Relaxed structures: MgSc4C2S

In MgSc4C2S, every Mg atom was replaced by Cu, Zn or Cd. Each began in the structure of MgSc4C2S, and the atoms and the lattice relaxed within its symmetry.

CuSc4C2S (P-6m2), relaxed in r2SCAN:
{"group": "P-6m2", "cell": {"a": 3.422, "c": 12.284}, "sites": [["C", "2i", "2/3", "1/3", 0.2558], ["Cu", "1a", 0, 0, 0], ["S", "1d", "1/3", "2/3", 0.5], ["Sc", "2g", 0, 0, 0.3572], ["Sc", "2h", "1/3", "2/3", 0.1601]]}

ZnSc4C2S (P-6m2), relaxed in r2SCAN:
{"group": "P-6m2", "cell": {"a": 3.381, "c": 13.298}, "sites": [["C", "2i", "2/3", "1/3", 0.273], ["S", "1d", "1/3", "2/3", 0.5], ["Sc", "2g", 0, 0, 0.3672], ["Sc", "2h", "1/3", "2/3", 0.1827], ["Zn", "1a", 0, 0, 0]]}

CdSc4C2S (P-6m2), relaxed in r2SCAN:
{"group": "P-6m2", "cell": {"a": 3.387, "c": 13.765}, "sites": [["C", "2i", "2/3", "1/3", 0.2806], ["Cd", "1a", 0, 0, 0], ["S", "1d", "1/3", "2/3", 0.5], ["Sc", "2g", 0, 0, 0.372], ["Sc", "2h", "1/3", "2/3", 0.1944]]}

CdSc4C2S (P-6m2), held on the lattice of MgSc4C2S, relaxed in PBEsol:
{"group": "P-6m2", "cell": {"a": 3.357, "c": 14.049}, "sites": [["C", "2i", "2/3", "1/3", 0.2832], ["Cd", "1a", 0, 0, 0], ["S", "1d", "1/3", "2/3", 0.5], ["Sc", "2g", 0, 0, 0.3744], ["Sc", "2h", "1/3", "2/3", 0.2]]}

CdSc4C2S (P-6m2), held on the lattice of MgSc4C2S, relaxed in r2SCAN:
{"group": "P-6m2", "cell": {"a": 3.389, "c": 14.158}, "sites": [["C", "2i", "2/3", "1/3", 0.2836], ["Cd", "1a", 0, 0, 0], ["S", "1d", "1/3", "2/3", 0.5], ["Sc", "2g", 0, 0, 0.3736], ["Sc", "2h", "1/3", "2/3", 0.1994]]}
